Computed properties of Ru2BSb (P21)

This crystal was built from Fe2BSb (P21; itself made from FeSi by substitution) by replacing Fe by Ru.

Method
VASP relaxed the cell in PBE, with PBE PAW potentials (B, Ru_pv, Sb), a 520 eV cutoff, Gaussian smearing of 0.1 eV. That geometry also served for r2SCAN (VASP). A copy was also relaxed with the machine-learned potential SevenNet-l3i5.

Computing times, on virtual CPUs of a shared server
Method | k-points | One run
PBE (VASP) | 7×7×9 | 1.8 min on 4 CPUs
r2SCAN (VASP) | 7×7×9 | 2.6 min on 8 CPUs
SevenNet-l3i5 | n/a | under 1 s on 1 CPU
One run is the wall time to compute the 8-atom cell from scratch, at fixed geometry with those k-points, plus any analysis of its bands, orbitals and charges, which differs between methods.

The density of states is a broadened average over interpolated bands, and can be 20% or more from the value at the Fermi level itself.

Structure
{"space_group": "P21 (No. 4)", "abc_angstrom": [4.297, 5.088, 5.612], "angles": [90, 90.73, 90], "sites": [["B", "2a", 0.6119, 0.9287, 0.0073], ["Ru", "2a", 0.3654, 0.1416, 0.7121], ["Ru", "2a", 0.1306, 0.7869, 0.0321], ["Sb", "2a", 0.1594, 0.6428, 0.586]]}

Properties
Property | Method and value
Formation energy (eV/atom) | PBE gives 0.184, SevenNet-l3i5 gives 0.023
Volume per atom (Å³) | PBE gives 15.34, SevenNet-l3i5 gives 15.31
Density of states at E_F (states/eV per atom) | PBE gives 0.70, r2SCAN gives 0.62

It has no band gap in PBE, and the states at the Fermi level are mainly Ru d.

Stability
At 0 K, SevenNet-l3i5 finds almost no stiffness against one strain. In PBE it is unstable against its elements.